Relaxed structures: LaNi2Si2

Films of LaNi2Si2 with (100) faces were cut to different thicknesses. Each has the bulk's composition, and bare surfaces. Indices refer to the conventional cell of the ordered crystal (P4/nmm). The in-plane lattice was held at the bulk's, and all atoms relaxed.

LaNi2Si2 (P4/nmm), relaxed in r2SCAN:
{"group": "P4/nmm", "origin": 2, "cell": {"a": 4.071, "c": 9.704}, "sites": [["La", "2c", 0.25, 0.25, 0.7477], ["Ni", "2a", 0.25, 0.75, 0], ["Ni", "2c", 0.25, 0.25, 0.3787], ["Si", "2b", 0.25, 0.75, 0.5], ["Si", "2c", 0.25, 0.25, 0.1219]]}

LaNi2Si2 (P4/nmm), relaxed in PBEsol:
{"group": "P4/nmm", "origin": 2, "cell": {"a": 4.046, "c": 9.589}, "sites": [["La", "2c", 0.25, 0.25, 0.7481], ["Ni", "2a", 0.25, 0.75, 0], ["Ni", "2c", 0.25, 0.25, 0.3772], ["Si", "2b", 0.25, 0.75, 0.5], ["Si", "2c", 0.25, 0.25, 0.1238]]}

The (100) surface of LaNi2Si2 (P4/nmm), 4.0 Å film, relaxed in r2SCAN:
10
Lattice="4.0711 0 0 0 9.704 0 0 0 15.0248" pbc="T T F"
Si 0 1.209 6.487
La 0 7.243 6.496
Ni 0 3.558 6.623
Si 2.036 4.805 6.558
Ni 2.036 0.286 6.842
Ni 0 9.418 8.183
Ni 2.036 6.146 8.402
La 2.036 2.461 8.529
Si 0 4.899 8.466
Si 2.036 8.495 8.538

The (100) surface of LaNi2Si2 (P4/nmm), 4.0 Å film, relaxed in PBEsol:
10
Lattice="4.0457 0 0 0 9.5885 0 0 0 15.0248" pbc="T T F"
Si 0 1.204 6.462
Si 2.023 4.757 6.538
La 0 7.174 6.533
Ni 0 3.529 6.609
Ni 2.023 0.255 6.828
Ni 0 9.333 8.197
Ni 2.023 6.06 8.416
La 2.023 2.414 8.491
Si 0 4.831 8.487
Si 2.023 8.385 8.563

The (100) surface of LaNi2Si2 (P4/nmm), 6.1 Å film, relaxed in r2SCAN:
15
Lattice="4.0711 0 0 0 9.704 0 0 0 17.0496" pbc="T T F"
La 0 7.308 6.367
Si 0 1.069 6.54
Si 2.036 4.876 6.521
Ni 0 3.728 6.592
Ni 2.036 0.086 6.831
La 2.036 2.441 8.525
Si 0 4.964 8.525
Ni 2.036 6.066 8.525
Si 2.036 8.324 8.525
Ni 0 9.562 8.525
Ni 2.036 0.086 10.219
Si 0 1.069 10.51
Ni 0 3.728 10.458
Si 2.036 4.876 10.528
La 0 7.308 10.683

The (100) surface of LaNi2Si2 (P4/nmm), 6.1 Å film, relaxed in PBEsol:
15
Lattice="4.0457 0 0 0 9.5885 0 0 0 17.0496" pbc="T T F"
La 0 7.23 6.398
Si 2.023 4.807 6.516
Si 0 1.112 6.558
Ni 0 3.645 6.588
Ni 2.023 0.092 6.833
La 2.023 2.409 8.525
Si 0 4.891 8.525
Ni 2.023 5.971 8.525
Si 2.023 8.217 8.525
Ni 0 9.453 8.525
Ni 2.023 0.092 10.217
Si 0 1.112 10.491
Ni 0 3.645 10.461
Si 2.023 4.807 10.533
La 0 7.23 10.652

The (100) surface of LaNi2Si2 (P4/nmm), 8.1 Å film, relaxed in r2SCAN:
20
Lattice="4.0711 0 0 0 9.704 0 0 0 19.0743" pbc="T T F"
Si 0 1.038 6.524
Ni 0 3.731 6.502
Si 2.036 4.922 6.506
La 0 7.317 6.451
Ni 2.036 0.058 6.872
La 2.036 2.477 8.389
Si 0 4.892 8.484
Ni 2.036 6.042 8.562
Si 2.036 8.372 8.641
Ni 0 9.637 8.586
Si 0 1.332 10.433
Ni 2.036 0.067 10.489
Ni 0 3.662 10.513
Si 2.036 4.812 10.59
La 0 7.227 10.685
Ni 0 9.646 12.202
La 2.036 2.387 12.624
Si 0 4.782 12.569
Ni 2.036 5.973 12.572
Si 2.036 8.666 12.55

The (100) surface of LaNi2Si2 (P4/nmm), 8.1 Å film, relaxed in PBEsol:
20
Lattice="4.0457 0 0 0 9.5885 0 0 0 19.0743" pbc="T T F"
Si 0 1.086 6.542
Ni 0 3.639 6.513
Si 2.023 4.847 6.513
La 0 7.243 6.486
Ni 2.023 0.068 6.872
La 2.023 2.441 8.412
Si 0 4.829 8.49
Ni 2.023 5.967 8.558
Si 2.023 8.274 8.645
Ni 0 9.524 8.578
Si 0 1.314 10.429
Ni 2.023 0.065 10.497
Ni 0 3.622 10.516
Si 2.023 4.759 10.584
La 0 7.148 10.662
Ni 0 9.52 12.203
Si 2.023 8.503 12.532
La 2.023 2.345 12.589
Si 0 4.742 12.561
Ni 2.023 5.949 12.561
